Relaxed structures: YbCeSe3

Films of YbCeSe3 with (110) faces were cut to different thicknesses. Each has the bulk's composition, and bare surfaces. The in-plane lattice was held at the bulk's, and all atoms relaxed.

YbCeSe3 (Cmcm), relaxed in PBEsol:
{"group": "Cmcm", "cell": {"a": 3.978, "b": 13.154, "c": 9.613}, "sites": [["Ce", "4c", 0, 0.2497, 0.75], ["Se", "4c", 0, 0.0974, 0.25], ["Se", "8f", 0, 0.3526, 0.0668], ["Yb", "4a", 0, 0, 0]]}

The (110) surface of YbCeSe3 (Cmcm), 3.8 Å film, relaxed in PBEsol:
10
Lattice="9.6155 0 0 0 6.8704 0 0 0 15.6708" pbc="T T F"
Se 4.851 5.528 6.503
Se 9.572 5.528 6.503
Se 2.404 1.74 6.636
Ce 2.404 4.284 7.643
Yb 0 1.088 7.835
Yb 4.808 1.088 7.835
Ce 7.212 4.763 8.027
Se 7.212 0.437 9.035
Se 0.044 3.518 9.167
Se 4.764 3.518 9.167

The (110) surface of YbCeSe3 (Cmcm), 7.6 Å film, relaxed in PBEsol:
20
Lattice="9.6155 0 0 0 6.8704 0 0 0 19.4828" pbc="T T F"
Se 0.252 5.677 6.523
Se 4.556 5.677 6.523
Se 2.404 2.333 6.87
Ce 7.212 4.928 7.232
Yb 0.209 1.13 8.016
Yb 4.598 1.13 8.016
Ce 2.404 4.68 8.329
Se 7.212 0.325 8.748
Se 5.512 3.603 9.131
Se 8.912 3.603 9.131
Se 0.704 6.532 10.352
Se 4.104 6.532 10.352
Se 2.404 2.94 10.735
Ce 7.212 5.455 11.153
Yb 5.017 2.135 11.467
Yb 9.406 2.135 11.467
Ce 2.404 5.207 12.251
Se 7.212 0.932 12.612
Se 5.059 4.458 12.959
Se 9.364 4.458 12.959

The (110) surface of YbCeSe3 (Cmcm), 11.4 Å film, relaxed in PBEsol:
30
Lattice="9.6155 0 0 0 6.8704 0 0 0 23.2947" pbc="T T F"
Se 0.264 5.618 6.525
Se 4.544 5.618 6.525
Se 2.404 2.365 6.942
Ce 7.212 4.829 7.157
Yb 0.194 1.123 7.969
Yb 4.614 1.123 7.969
Ce 2.404 4.716 8.417
Se 7.212 0.337 8.505
Se 5.49 3.57 9.175
Se 8.934 3.57 9.175
Se 0.658 6.614 10.315
Se 4.149 6.614 10.315
Ce 7.212 5.469 10.837
Se 2.404 3.352 10.966
Yb 0 2.176 11.647
Yb 4.808 2.176 11.647
Se 7.212 1 12.329
Ce 2.404 5.754 12.458
Se 5.466 4.609 12.98
Se 8.957 4.609 12.98
Se 0.682 0.782 14.12
Se 4.126 0.782 14.12
Se 2.404 4.015 14.79
Ce 7.212 6.507 14.877
Yb 5.001 3.229 15.325
Yb 9.422 3.229 15.325
Ce 2.404 6.394 16.138
Se 7.212 1.988 16.353
Se 5.072 5.606 16.77
Se 9.351 5.606 16.77

The (110) surface of YbCeSe3 (Cmcm), 15.2 Å film, relaxed in PBEsol:
40
Lattice="9.6155 0 0 0 6.8704 0 0 0 27.1067" pbc="T T F"
Se 0.27 5.579 6.52
Se 4.537 5.579 6.52
Se 2.404 2.344 6.967
Ce 7.212 4.792 7.128
Yb 0.191 1.086 7.963
Yb 4.617 1.086 7.963
Ce 2.404 4.698 8.442
Se 7.212 0.291 8.473
Se 5.481 3.544 9.161
Se 8.942 3.544 9.161
Se 0.663 6.605 10.319
Se 4.145 6.605 10.319
Ce 7.212 5.4 10.797
Se 2.404 3.402 11.024
Yb 0.022 2.192 11.643
Yb 4.785 2.192 11.643
Se 7.212 1.017 12.123
Ce 2.404 5.817 12.516
Se 5.452 4.591 13.013
Se 8.971 4.591 13.013
Se 0.645 0.85 14.093
Se 4.163 0.85 14.093
Ce 7.212 6.495 14.591
Se 2.404 4.424 14.983
Yb 4.83 3.249 15.464
Yb 9.593 3.249 15.464
Se 7.212 2.039 16.083
Ce 2.404 0.041 16.31
Se 5.471 5.706 16.788
Se 8.953 5.706 16.788
Se 0.673 1.897 17.945
Se 4.135 1.897 17.945
Se 2.404 5.15 18.634
Ce 7.212 0.743 18.665
Yb 4.999 4.355 19.144
Yb 9.424 4.355 19.144
Ce 2.404 0.649 19.979
Se 7.212 3.097 20.14
Se 5.078 6.732 20.587
Se 9.345 6.732 20.587
